Trigonal AuCuSn2 from first principles

The starting structure is that of SnCu (P6_3/mmc), with half of the Cu replaced by Au in one ordered arrangement.

How was it computed?
PBE: plane-wave DFT, gave the structure
r2SCAN+SOC: meta-GGA DFT, relaxed for itself
PET-OMAD-S: machine-learned potential, relaxed for itself

Computing times, on virtual CPUs of a shared Intel Xeon (Granite Rapids) server
Method | k-points | One run
PBE | 11×11×7 | 43 s on 1 CPU
r2SCAN+SOC | 11×11×7 | 1.8 min on 4 CPUs
PET-OMAD-S | n/a | under 1 s on 1 CPU
One run is the wall time to compute the 4-atom cell from scratch, at fixed geometry with those k-points, plus any analysis of its bands, orbitals and charges, which differs between methods.

The density of states is a broadened average over interpolated bands, and can be 20% or more from the value at the Fermi level itself.

Where are the atoms?
The crystal is trigonal (P-3m1). Its primitive cell in fractional coordinates:
a, b, c = 4.31, 4.31, 5.338 Å; α, β, γ = 90°, 90°, 120°
Cu 0 0 0
Sn 0.3333 0.6667 0.2274
Sn 0.6667 0.3333 0.7726
Au 0 0 0.5

What is known of its stability?
At 0 K, PBE finds no imaginary vibration at the zone centre.

What does the calculation predict?
Formation energy (eV/atom): PBE gives −0.118, r2SCAN+SOC gives −0.086, PET-OMAD-S gives −0.149
Volume per atom (Å³): PBE gives 21.47, r2SCAN+SOC gives 20.55, PET-OMAD-S gives 20.28
Bulk modulus (GPa): PBE gives 76, PET-OMAD-S gives 85
Density of states at E_F (states/eV per atom): PBE gives 0.33, r2SCAN+SOC gives 0.30

It has no band gap in PBE.

What has been measured?
The measured lattice constant a is 4.2597 Å (Lange et al., 2006; one of 2 reports), while PBE gives 4.310 Å. The measured lattice constant c is 5.2688 Å (Lange et al., 2006; one of 2 reports), while PBE gives 5.338 Å. The measured volume per atom is 20.7 Å³ (Lange et al., 2006; one of 2 reports), while PBE gives 21.47 Å³.